Relaxed structures: Co2PtPdSi2

In Co2PtPdSi2, a fraction x of the Pt atoms was replaced by Ir. Every composition used one cell of 12 atoms with 2 of these sites, and the atoms and the lattice relaxed.

Co4IrPtPd2Si4 (I-42m), relaxed in PBEsol (VASP):
{"group": "I-42m", "cell": {"a": 5.436, "c": 10.897}, "sites": [["Co", "4c", 0, 0.5, 0], ["Co", "4e", 0, 0, 0.2518], ["Ir", "2a", 0, 0, 0], ["Pd", "4d", 0, 0.5, 0.25], ["Pt", "2b", 0, 0, 0.5], ["Si", "8i", 0.2465, 0.2465, 0.1235]]}

Co2IrPdSi2 (P-4m2), relaxed in r2SCAN (VASP):
{"group": "P-4m2", "cell": {"a": 3.855, "c": 5.457}, "sites": [["Co", "1b", 0.5, 0.5, 0], ["Co", "1d", 0, 0, 0.5], ["Ir", "1c", 0.5, 0.5, 0.5], ["Pd", "1a", 0, 0, 0], ["Si", "2g", 0, 0.5, 0.7427]]}

Co2IrPdSi2 (P-4m2), relaxed in PBEsol (VASP):
{"group": "P-4m2", "cell": {"a": 3.84, "c": 5.444}, "sites": [["Co", "1b", 0.5, 0.5, 0], ["Co", "1d", 0, 0, 0.5], ["Ir", "1c", 0.5, 0.5, 0.5], ["Pd", "1a", 0, 0, 0], ["Si", "2g", 0, 0.5, 0.7443]]}
